Relaxed structures: Cd3Sn3S2Se4

In Cd3Sn3S2Se4, every Sn atom was replaced by Mg, Mn, Cu or Hg. Each began in the structure of Cd3Sn3S2Se4, and the atoms and the lattice relaxed within its symmetry.

Cd3Sn3S2Se4 (P-3m1), relaxed in PBEsol (our DFT code):
{"group": "P-3m1", "cell": {"a": 4.033, "c": 19.855}, "sites": [["Cd", "1a", 0, 0, 0], ["Cd", "2d", "1/3", "2/3", 0.1476], ["S", "2d", "1/3", "2/3", 0.9247], ["Se", "2c", 0, 0, 0.2291], ["Se", "2d", "1/3", "2/3", 0.4095], ["Sn", "1b", 0, 0, 0.5], ["Sn", "2d", "1/3", "2/3", 0.6816]]}

Cd3Sn3S2Se4 (P-3m1), relaxed in HSE06 (our DFT code):
{"group": "P-3m1", "cell": {"a": 4.081, "c": 20.05}, "sites": [["Cd", "1a", 0, 0, 0], ["Cd", "2d", "1/3", "2/3", 0.1491], ["S", "2d", "1/3", "2/3", 0.9249], ["Se", "2c", 0, 0, 0.2294], ["Se", "2d", "1/3", "2/3", 0.4098], ["Sn", "1b", 0, 0, 0.5], ["Sn", "2d", "1/3", "2/3", 0.6807]]}

Cd3Sn3S2Se4 (P-3m1), relaxed in ωB97X (VASP):
{"group": "P-3m1", "cell": {"a": 4.115, "c": 20.448}, "sites": [["Cd", "1a", 0, 0, 0], ["Cd", "2d", "1/3", "2/3", 0.1482], ["S", "2d", "1/3", "2/3", 0.926], ["Se", "2c", 0, 0, 0.2264], ["Se", "2d", "1/3", "2/3", 0.4086], ["Sn", "1b", 0, 0, 0.5], ["Sn", "2d", "1/3", "2/3", 0.6822]]}

Cd3Mg3S2Se4 (P-3m1), relaxed in r2SCAN (our DFT code):
{"group": "P-3m1", "cell": {"a": 3.892, "c": 19.062}, "sites": [["Cd", "1a", 0, 0, 0], ["Cd", "2d", "1/3", "2/3", 0.1639], ["Mg", "1b", 0, 0, 0.5], ["Mg", "2d", "1/3", "2/3", 0.6652], ["S", "2d", "1/3", "2/3", 0.918], ["Se", "2c", 0, 0, 0.253], ["Se", "2d", "1/3", "2/3", 0.4174]]}

Cd3Mg3S2Se4 (P-3m1), relaxed in HSE06 (our DFT code):
{"group": "P-3m1", "cell": {"a": 3.89, "c": 19.052}, "sites": [["Cd", "1a", 0, 0, 0], ["Cd", "2d", "1/3", "2/3", 0.1641], ["Mg", "1b", 0, 0, 0.5], ["Mg", "2d", "1/3", "2/3", 0.665], ["S", "2d", "1/3", "2/3", 0.9179], ["Se", "2c", 0, 0, 0.2532], ["Se", "2d", "1/3", "2/3", 0.4175]]}

Cd3Mg3S2Se4 (P-3m1), relaxed in ωB97X (VASP):
{"group": "P-3m1", "cell": {"a": 3.897, "c": 19.244}, "sites": [["Cd", "1a", 0, 0, 0], ["Cd", "2d", "1/3", "2/3", 0.1644], ["Mg", "1b", 0, 0, 0.5], ["Mg", "2d", "1/3", "2/3", 0.6649], ["S", "2d", "1/3", "2/3", 0.9178], ["Se", "2c", 0, 0, 0.2532], ["Se", "2d", "1/3", "2/3", 0.4176]]}

Cd3Mn3S2Se4 (P-3m1), spin-polarized, not the ground state, relaxed in r2SCAN (our DFT code):
{"group": "P-3m1", "cell": {"a": 3.883, "c": 19.068}, "sites": [["Cd", "1a", 0, 0, 0], ["Cd", "2d", "1/3", "2/3", 0.1638], ["Mn", "1b", 0, 0, 0.5], ["Mn", "2d", "1/3", "2/3", 0.6654], ["S", "2d", "1/3", "2/3", 0.9176], ["Se", "2c", 0, 0, 0.2547], ["Se", "2d", "1/3", "2/3", 0.4178]]}

Cd3Mn3S2Se4 (P-3m1), spin-polarized, not the ground state, relaxed in HSE06 (our DFT code):
{"group": "P-3m1", "cell": {"a": 3.894, "c": 19.082}, "sites": [["Cd", "1a", 0, 0, 0], ["Cd", "2d", "1/3", "2/3", 0.1637], ["Mn", "1b", 0, 0, 0.5], ["Mn", "2d", "1/3", "2/3", 0.6656], ["S", "2d", "1/3", "2/3", 0.9181], ["Se", "2c", 0, 0, 0.253], ["Se", "2d", "1/3", "2/3", 0.4172]]}

Cd3Cu3S2Se4 (P-3m1), unstable to distortion according to a learned potential, relaxed in r2SCAN (our DFT code):
{"group": "P-3m1", "cell": {"a": 3.768, "c": 18.407}, "sites": [["Cd", "1a", 0, 0, 0], ["Cd", "2d", "1/3", "2/3", 0.1746], ["Cu", "1b", 0, 0, 0.5], ["Cu", "2d", "1/3", "2/3", 0.6559], ["S", "2d", "1/3", "2/3", 0.9127], ["Se", "2c", 0, 0, 0.2721], ["Se", "2d", "1/3", "2/3", 0.4257]]}

Cd3Cu3S2Se4 (P-3m1), unstable to distortion according to a learned potential, relaxed in HSE06 (our DFT code):
{"group": "P-3m1", "cell": {"a": 3.786, "c": 18.298}, "sites": [["Cd", "1a", 0, 0, 0], ["Cd", "2d", "1/3", "2/3", 0.1749], ["Cu", "1b", 0, 0, 0.5], ["Cu", "2d", "1/3", "2/3", 0.6562], ["S", "2d", "1/3", "2/3", 0.9126], ["Se", "2c", 0, 0, 0.2725], ["Se", "2d", "1/3", "2/3", 0.4271]]}

Cd3Hg3S2Se4 (P-3m1), unstable to distortion according to a learned potential, relaxed in r2SCAN (our DFT code):
{"group": "P-3m1", "cell": {"a": 3.973, "c": 19.693}, "sites": [["Cd", "1a", 0, 0, 0], ["Cd", "2d", "1/3", "2/3", 0.1561], ["Hg", "1b", 0, 0, 0.5], ["Hg", "2d", "1/3", "2/3", 0.6727], ["S", "2d", "1/3", "2/3", 0.9221], ["Se", "2c", 0, 0, 0.2398], ["Se", "2d", "1/3", "2/3", 0.4135]]}

Cd3Hg3S2Se4 (P-3m1), unstable to distortion according to a learned potential, relaxed in HSE06 (our DFT code):
{"group": "P-3m1", "cell": {"a": 3.971, "c": 19.648}, "sites": [["Cd", "1a", 0, 0, 0], ["Cd", "2d", "1/3", "2/3", 0.1564], ["Hg", "1b", 0, 0, 0.5], ["Hg", "2d", "1/3", "2/3", 0.6726], ["S", "2d", "1/3", "2/3", 0.9219], ["Se", "2c", 0, 0, 0.2407], ["Se", "2d", "1/3", "2/3", 0.4137]]}

Cd3Hg3S2Se4 (P-3m1), held on the lattice of Cd3Sn3S2Se4, relaxed in PBEsol (our DFT code):
{"group": "P-3m1", "cell": {"a": 4.038, "c": 19.808}, "sites": [["Cd", "1a", 0, 0, 0], ["Cd", "2d", "1/3", "2/3", 0.1562], ["Hg", "1b", 0, 0, 0.5], ["Hg", "2d", "1/3", "2/3", 0.6723], ["S", "2d", "1/3", "2/3", 0.9219], ["Se", "2c", 0, 0, 0.2407], ["Se", "2d", "1/3", "2/3", 0.4141]]}

Cd3Hg3S2Se4 (P-3m1), held on the lattice of Cd3Sn3S2Se4, relaxed in r2SCAN (our DFT code):
{"group": "P-3m1", "cell": {"a": 4.08, "c": 20.054}, "sites": [["Cd", "1a", 0, 0, 0], ["Cd", "2d", "1/3", "2/3", 0.1563], ["Hg", "1b", 0, 0, 0.5], ["Hg", "2d", "1/3", "2/3", 0.6726], ["S", "2d", "1/3", "2/3", 0.9221], ["Se", "2c", 0, 0, 0.2396], ["Se", "2d", "1/3", "2/3", 0.4134]]}

Cd3Hg3S2Se4 (P-3m1), held on the lattice of Cd3Sn3S2Se4, relaxed in HSE06 (our DFT code):
{"group": "P-3m1", "cell": {"a": 4.081, "c": 20.047}, "sites": [["Cd", "1a", 0, 0, 0], ["Cd", "2d", "1/3", "2/3", 0.1567], ["Hg", "1b", 0, 0, 0.5], ["Hg", "2d", "1/3", "2/3", 0.6724], ["S", "2d", "1/3", "2/3", 0.9218], ["Se", "2c", 0, 0, 0.2409], ["Se", "2d", "1/3", "2/3", 0.4137]]}
